Relaxed structures: VOF2

In VOF2, one V atom in 12 (site 4 of 4) was replaced by Sc, Fe or Ga. All runs used one cell of 48 atoms, in which the atoms and the lattice relaxed.

VOF2 (P1), spin-polarized, relaxed in r2SCAN:
48
Lattice="7.6041 4.4794 0.0001 7.6909 -4.4656 -0.0056 0.0444 3.1527 -8.688" pbc="T T T"
O 8.872 -0.25 -7.593
F 5.65 1.645 -7.625
F 10.748 1.649 -7.627
F 3.677 3.463 -7.55
F 8.775 3.467 -7.552
F 13.874 3.472 -7.554
O 6.28 4.22 -7.589
O 11.378 4.225 -7.591
F 8.155 6.12 -7.623
V 4.989 0.182 -6.55
V 10.087 0.187 -6.552
V 7.495 4.657 -6.548
F 6.585 0.5 -5.472
F 11.683 0.504 -5.473
F 9.091 4.975 -5.47
O 4.03 1.227 -5.421
O 9.128 1.232 -5.423
F 2.09 3.081 -5.39
F 7.189 3.086 -5.392
F 12.287 3.09 -5.394
O 6.535 5.702 -5.419
V 2.771 1.647 -4.357
V 7.869 1.652 -4.359
V 12.967 1.656 -4.361
F 2.965 -0.022 -3.401
F 8.063 -0.018 -3.402
F 13.162 -0.013 -3.404
F 8.733 -2.649 -3.322
O 6.15 -1.93 -3.251
F 6.141 1.821 -3.319
F 11.239 1.826 -3.321
O 3.557 2.54 -3.248
O 8.656 2.545 -3.249
V 7.834 -1.459 -2.133
V 5.241 3.012 -2.13
V 10.339 3.016 -2.131
F 1.484 -0.319 -1.153
F 6.582 -0.315 -1.155
F 11.68 -0.31 -1.157
F 7.209 -2.976 -1.091
O 3.99 -1.077 -1.139
O 9.088 -1.073 -1.141
F 4.616 1.494 -1.087
F 9.715 1.498 -1.089
O 6.496 3.397 -1.137
V 0.007 0.001 0
V 5.105 0.006 -0.002
V 10.203 0.01 -0.003

VOF2 (P1), spin-polarized, relaxed in PBEsol:
48
Lattice="7.7123 4.5338 -0.0366 7.8257 -4.5628 -0.0226 0.0668 3.2254 -8.6327" pbc="T T T"
O 9.076 -0.412 -7.596
F 5.623 1.622 -7.622
F 10.802 1.613 -7.642
O 6.43 4.142 -7.593
O 11.609 4.132 -7.613
F 8.155 6.166 -7.639
F 6.467 -0.915 -7.474
F 3.82 3.639 -7.471
F 9 3.629 -7.491
V 5.065 0.168 -6.524
V 10.244 0.158 -6.543
V 7.598 4.711 -6.541
O 4.038 1.112 -5.466
O 9.217 1.102 -5.486
O 6.571 5.656 -5.483
F 6.627 0.633 -5.428
F 11.807 0.623 -5.447
F 7.444 3.147 -5.381
F 12.623 3.137 -5.401
F 2.264 3.156 -5.361
F 9.16 5.176 -5.445
V 8.001 1.642 -4.364
V 13.18 1.632 -4.383
V 2.822 1.651 -4.344
F 2.927 -0.019 -3.373
F 8.107 -0.029 -3.393
F 13.286 -0.038 -3.412
F 8.995 -2.574 -3.26
O 6.403 -2.073 -3.277
F 6.349 1.979 -3.258
F 11.528 1.97 -3.277
O 3.756 2.48 -3.274
O 8.936 2.47 -3.294
V 7.922 -1.477 -2.152
V 10.455 3.066 -2.169
V 5.275 3.076 -2.15
F 6.617 -0.481 -1.176
F 11.796 -0.49 -1.195
F 9.15 4.063 -1.193
F 7.498 -3.003 -1.086
O 4.002 -0.925 -1.112
O 9.181 -0.935 -1.131
F 10.031 1.541 -1.103
F 4.851 1.551 -1.084
O 6.535 3.618 -1.129
V 10.324 -0.037 -0.061
V 7.678 4.516 -0.058
V 5.145 -0.027 -0.041

VOF2 (P1), spin-polarized, relaxed in HSE06:
48
Lattice="7.9423 4.6388 0.0199 8.0173 -4.5978 -0.0073 0.0416 3.2346 -8.6633" pbc="T T T"
F 5.649 1.637 -7.675
F 10.969 1.65 -7.671
F 8.271 6.262 -7.66
O 9.48 -0.511 -7.568
O 6.783 4.1 -7.556
O 12.102 4.114 -7.552
F 6.769 -0.833 -7.408
F 4.071 3.779 -7.397
F 9.391 3.793 -7.393
V 5.258 0.097 -6.559
V 10.578 0.111 -6.555
V 7.88 4.722 -6.543
O 3.997 1.088 -5.468
O 9.317 1.102 -5.464
O 6.62 5.713 -5.452
F 6.669 0.831 -5.421
F 11.988 0.845 -5.417
F 9.291 5.456 -5.405
F 2.445 3.23 -5.253
F 7.765 3.243 -5.249
F 13.085 3.257 -5.245
V 2.917 1.621 -4.367
V 8.237 1.635 -4.363
V 13.557 1.648 -4.359
F 2.773 -0.073 -3.471
F 8.093 -0.06 -3.467
F 13.413 -0.046 -3.463
O 6.537 -2.301 -3.271
O 3.84 2.311 -3.259
O 9.16 2.325 -3.255
F 9.239 -2.511 -3.225
F 6.542 2.101 -3.214
F 11.861 2.115 -3.21
V 8.164 -1.446 -2.112
V 5.467 3.166 -2.101
V 10.787 3.179 -2.097
F 6.659 -0.543 -1.267
F 11.978 -0.529 -1.262
F 9.281 4.082 -1.251
O 3.966 -0.828 -1.159
O 9.286 -0.814 -1.155
O 6.588 3.797 -1.143
F 7.773 -2.984 -1.005
F 5.075 1.627 -0.994
F 10.395 1.641 -0.99
V 0.03 0.003 -0.004
V 5.35 0.016 0
V 10.67 0.03 0.005

Sc substituting for V (site 4 of 4) in VOF2 (P1), 1 in 12, spin-polarized, relaxed in r2SCAN:
48
Lattice="7.6484 4.4935 0.0156 7.7267 -4.4644 0.0095 0.0315 3.1567 -8.7425" pbc="T T T"
V 5.15 3.199 -8.702
V 7.703 7.63 -8.712
F 5.636 1.661 -7.661
F 8.199 6.128 -7.651
O 8.908 -0.251 -7.61
F 10.823 1.658 -7.607
F 3.675 3.494 -7.575
O 6.315 4.231 -7.608
O 11.474 4.235 -7.639
F 8.859 3.494 -7.538
F 13.968 3.473 -7.54
V 5.006 0.16 -6.61
V 10.099 0.212 -6.563
V 7.551 4.66 -6.588
F 6.591 0.528 -5.493
F 11.716 0.493 -5.462
O 4.039 1.204 -5.468
O 9.155 1.257 -5.457
F 12.315 3.07 -5.46
F 9.127 5.004 -5.498
F 2.121 3.089 -5.403
F 7.207 3.122 -5.416
O 6.544 5.71 -5.446
V 2.808 1.632 -4.384
V 12.975 1.623 -4.432
V 7.899 1.712 -4.375
F 2.993 -0.04 -3.435
F 8.119 0.069 -3.415
F 1.102 1.766 -3.373
F 5.489 4.456 -3.422
O 6.025 -1.923 -3.311
F 11.238 1.817 -3.32
F 6.189 1.855 -3.318
O 3.607 2.514 -3.279
O 8.704 2.593 -3.277
Sc 7.721 -1.491 -2.256
V 5.283 3.042 -2.113
V 10.411 3.024 -2.115
F 1.484 -0.321 -1.161
F 11.784 -0.243 -1.16
O 4.007 -1.042 -1.146
F 6.607 -0.259 -1.089
F 4.649 1.536 -1.053
O 6.546 3.411 -1.129
F 7.213 -2.983 -0.99
O 9.319 -1.088 -1.006
F 9.77 1.545 -1.019
V 10.19 -0.086 -0.068

Sc substituting for V (site 4 of 4) in VOF2 (P1), 1 in 12, spin-polarized, relaxed in PBEsol:
48
Lattice="7.7712 4.5567 -0.014 7.8721 -4.5636 0.0025 0.0451 3.236 -8.68" pbc="T T T"
V 5.219 3.25 -8.675
F 5.611 1.651 -7.65
F 8.184 6.184 -7.662
O 9.113 -0.407 -7.595
F 10.876 1.651 -7.607
O 6.455 4.165 -7.581
O 11.735 4.173 -7.608
F 6.513 -0.932 -7.478
F 3.805 3.681 -7.483
F 9.07 3.655 -7.507
V 10.257 0.167 -6.556
V 7.654 4.729 -6.56
V 5.097 0.182 -6.542
F 6.664 0.663 -5.465
O 4.073 1.111 -5.482
O 9.259 1.144 -5.492
F 9.236 5.21 -5.501
O 6.602 5.68 -5.484
F 11.84 0.634 -5.43
F 12.682 3.14 -5.432
F 2.288 3.177 -5.364
F 7.492 3.195 -5.383
V 2.845 1.646 -4.355
V 13.201 1.602 -4.436
V 8.058 1.704 -4.362
F 2.951 -0.045 -3.404
F 8.156 0.05 -3.428
F 13.332 -0.044 -3.419
O 6.234 -2.082 -3.291
F 1.205 1.903 -3.319
F 6.391 2.011 -3.284
F 11.517 1.963 -3.253
O 3.781 2.457 -3.27
O 8.981 2.512 -3.279
Sc 7.864 -1.515 -2.24
V 5.297 3.088 -2.155
V 10.552 3.1 -2.13
F 9.217 4.075 -1.156
O 9.436 -0.955 -1.052
O 4.027 -0.883 -1.113
F 6.661 -0.385 -1.112
F 11.945 -0.399 -1.144
O 6.603 3.631 -1.132
F 7.506 -3.017 -0.962
F 4.913 1.589 -1.048
F 10.129 1.596 -1.001
V 10.377 -0.067 -0.058
V 7.704 4.485 -0.059

Fe substituting for V (site 4 of 4) in VOF2 (P1), 1 in 12, spin-polarized, relaxed in r2SCAN:
48
Lattice="7.5966 4.4707 0.0078 7.6805 -4.452 0.0045 0.0358 3.1462 -8.7007" pbc="T T T"
V 5.141 3.163 -8.683
O 8.853 -0.234 -7.582
F 5.623 1.639 -7.629
F 10.76 1.638 -7.626
O 6.276 4.213 -7.588
O 11.369 4.207 -7.602
F 8.152 6.111 -7.627
F 3.663 3.459 -7.55
F 8.792 3.453 -7.509
F 13.863 3.454 -7.531
V 4.96 0.158 -6.581
V 7.503 4.647 -6.56
V 10.059 0.204 -6.543
F 6.567 0.507 -5.468
F 11.676 0.502 -5.457
F 9.076 4.974 -5.464
O 4.019 1.217 -5.432
O 9.119 1.241 -5.418
F 2.093 3.08 -5.384
F 7.168 3.096 -5.394
F 12.249 3.073 -5.403
O 6.524 5.697 -5.427
V 2.776 1.639 -4.357
V 12.927 1.629 -4.385
V 7.848 1.671 -4.354
F 2.966 -0.026 -3.404
F 8.068 0.019 -3.373
F 5.481 4.439 -3.411
O 6.084 -1.912 -3.257
F 1.052 1.797 -3.326
F 6.131 1.821 -3.31
F 11.201 1.804 -3.308
O 3.565 2.532 -3.251
O 8.64 2.561 -3.246
Fe 7.672 -1.488 -2.254
V 5.24 3.019 -2.115
V 10.333 3.003 -2.113
F 11.687 -0.248 -1.17
O 3.997 -1.066 -1.143
O 9.178 -1.083 -1.075
F 1.491 -0.299 -1.149
F 6.597 -0.29 -1.117
F 4.616 1.508 -1.063
O 6.504 3.399 -1.133
F 7.182 -2.942 -1.027
F 9.678 1.535 -1.017
V 10.082 -0.115 -0.112
V 0.018 0.007 0

Ga substituting for V (site 4 of 4) in VOF2 (P1), 1 in 12, spin-polarized, relaxed in r2SCAN:
48
Lattice="7.6056 4.4556 0.027 7.7079 -4.4681 0.0154 0.0132 3.1394 -8.6714" pbc="T T T"
O 8.903 -0.275 -7.585
F 5.657 1.59 -7.586
F 10.763 1.604 -7.577
O 6.295 4.191 -7.566
O 11.396 4.173 -7.572
F 8.149 6.059 -7.568
F 3.714 3.474 -7.448
F 8.808 3.458 -7.448
F 13.907 3.452 -7.42
V 4.922 0.192 -6.524
V 10.043 0.174 -6.519
V 7.435 4.651 -6.506
O 4.022 1.158 -5.478
O 9.141 1.159 -5.452
F 6.571 0.49 -5.416
F 11.694 0.503 -5.387
F 2.071 3.085 -5.416
F 7.192 3.079 -5.399
F 12.286 3.068 -5.383
F 9.079 4.94 -5.402
O 6.538 5.634 -5.439
V 2.668 1.633 -4.322
V 7.813 1.603 -4.325
V 12.914 1.624 -4.305
O 6.149 -1.929 -3.251
F 8.113 -0.054 -3.347
F 3.003 -0.038 -3.343
F 6.13 1.817 -3.258
O 3.579 2.516 -3.27
F 5.506 4.434 -3.337
F 8.727 -2.663 -3.232
F 11.235 1.802 -3.234
O 8.683 2.502 -3.249
Ga 7.682 -1.485 -2.184
V 5.091 2.975 -2.19
V 10.191 2.975 -2.169
O 4.079 -1.023 -1.076
O 9.194 -1.044 -1.058
F 1.538 -0.305 -1.128
F 6.652 -0.281 -1.129
F 11.736 -0.309 -1.109
O 6.581 3.444 -1.069
F 7.225 -2.888 -0.98
F 9.743 1.544 -0.975
F 4.646 1.558 -1.002
V 5.023 -0.114 -0.08
V 10.103 -0.119 -0.064
V 7.501 4.369 -0.064

Ga substituting for V (site 4 of 4) in VOF2 (P1), 1 in 12, spin-polarized, relaxed in PBEsol:
48
Lattice="7.7281 4.5418 -0.0033 7.8305 -4.5521 -0.0017 0.0406 3.2124 -8.6133" pbc="T T T"
O 9.105 -0.433 -7.559
F 5.597 1.596 -7.631
F 10.82 1.604 -7.62
O 11.655 4.101 -7.553
F 8.137 6.146 -7.619
O 6.459 4.107 -7.539
F 6.492 -0.934 -7.385
F 3.845 3.632 -7.387
F 9.047 3.618 -7.384
V 5.036 0.167 -6.498
V 10.226 0.154 -6.511
V 7.59 4.704 -6.505
O 4.01 1.106 -5.471
O 9.204 1.111 -5.471
O 6.551 5.657 -5.464
F 6.608 0.682 -5.411
F 11.797 0.683 -5.396
F 9.151 5.23 -5.414
F 2.268 3.192 -5.294
F 7.467 3.189 -5.3
F 12.628 3.171 -5.307
V 2.789 1.646 -4.313
V 7.999 1.634 -4.319
V 13.165 1.625 -4.339
F 2.918 -0.051 -3.389
F 13.282 -0.052 -3.401
F 8.119 -0.048 -3.399
F 9.01 -2.615 -3.188
O 6.363 -2.103 -3.246
F 11.533 1.947 -3.191
F 6.372 1.978 -3.212
O 3.782 2.437 -3.244
O 8.966 2.436 -3.241
Ga 7.829 -1.51 -2.199
V 5.222 3.059 -2.162
V 10.42 3.064 -2.15
F 6.64 -0.396 -1.187
F 11.813 -0.415 -1.179
F 9.152 4.086 -1.162
O 4.005 -0.875 -1.101
O 9.238 -0.905 -1.069
O 6.548 3.667 -1.107
F 4.903 1.59 -1.004
F 10.062 1.599 -0.957
F 7.462 -2.929 -0.947
V 5.114 -0.059 -0.067
V 10.269 -0.086 -0.085
V 7.633 4.495 -0.076
